Relaxed structures: Cu2HgSnS4

In Cu2HgSnS4, one Sn atom in 4 was replaced by Sb or Bi. All runs used one cell of 32 atoms, in which the atoms and the lattice relaxed.

Sb substituting for Sn in Cu2HgSnS4 (I-42m), 1 in 4, relaxed in PBE:
{"group": "I-4m2", "cell": {"a": 7.988, "c": 22.212}, "sites": [["Cu", "16j", 0.2487, 0.25, 0.3747], ["Hg", "4e", 0, 0, 0.2486], ["Hg", "4f", 0, 0.5, 0.0004], ["S", "8i", 0, 0.241, 0.5708], ["S", "8i", 0, 0.2477, 0.0739], ["S", "8i", 0, 0.2574, 0.3198], ["S", "8i", 0, 0.2607, 0.8212], ["Sb", "2a", 0, 0, 0], ["Sn", "2b", 0, 0, 0.5], ["Sn", "2c", 0, 0.5, 0.25], ["Sn", "2d", 0, 0.5, 0.75]]}

Bi substituting for Sn in Cu2HgSnS4 (I-42m), 1 in 4, spin-polarized, relaxed in PBE:
{"group": "I-4m2", "cell": {"a": 7.999, "c": 22.315}, "sites": [["Bi", "2a", 0, 0, 0], ["Cu", "16j", 0.2466, 0.2477, 0.3741], ["Hg", "4e", 0, 0, 0.246], ["Hg", "4f", 0, 0.5, 0.002], ["S", "8i", 0, 0.2414, 0.5704], ["S", "8i", 0, 0.2541, 0.318], ["S", "8i", 0, 0.2552, 0.0771], ["S", "8i", 0, 0.2627, 0.8218], ["Sn", "2b", 0, 0, 0.5], ["Sn", "2c", 0, 0.5, 0.25], ["Sn", "2d", 0, 0.5, 0.75]]}
